Cubic Sc3VIr12 from first principles

This crystal was built from VIr3 (Pm-3m) by replacing 75% of the V by Sc in an ordered pattern.

Method
We optimised the atoms and lattice with plane-wave r2SCAN in VASP, keeping the symmetry. For comparison we relaxed it with PBEsol (GPAW), the machine-learned potential PET-OMat-S and SOGGA (VASP).

Computing times, on virtual CPUs of a shared AMD EPYC server
Method | k-points | One run
r2SCAN (VASP) | 6×6×6 | not given
PBEsol (GPAW) | 6×6×6 | 4.8 min on 8 CPUs
SOGGA (VASP) | 6×6×6 | not given
PET-OMat-S | n/a | under 1 s on 1 CPU
One run is the wall time to compute the 16-atom cell from scratch, at fixed geometry with those k-points, plus any analysis of its bands, orbitals and charges, which differs between methods.

SOGGA is a GGA for solids, which keeps the gradient expansion to second order. The density of states is a broadened average over interpolated bands, and can be 20% or more from the value at the Fermi level itself.

Structure
data_Sc3VIr12
_symmetry_space_group_name_H-M 'Im-3m'
_symmetry_Int_Tables_number 229
_cell_length_a 7.801
_cell_length_b 7.801
_cell_length_c 7.801
_cell_angle_alpha 90
_cell_angle_beta 90
_cell_angle_gamma 90
loop_
_atom_site_label
_atom_site_fract_x
_atom_site_fract_y
_atom_site_fract_z
Sc1 0 0 0.5
V1 0 0 0
Ir1 0 0.2444 0.2444

Properties
Property | r2SCAN | PBEsol | PET-OMat-S | SOGGA
Formation energy (eV/atom) | −0.643 | −0.568 | −0.584 | −0.554
Volume per atom (Å³) | 14.84 | 14.50 | 15.04 | 14.40
Bulk modulus (GPa) | n/a | n/a | 232 | n/a
Density of states within 0.4 eV of E_F (states/eV per atom) | 0.84 | 0.87 | n/a | 0.86

It has no band gap in r2SCAN, and the states at the Fermi level are mainly Ir d.

Stability
At 0 K, PET-OMat-S finds no imaginary vibration at the zone centre. Its r2SCAN energy of mixing from VIr3 and ScIr3 in the Pm-3m structure is −6 meV/atom.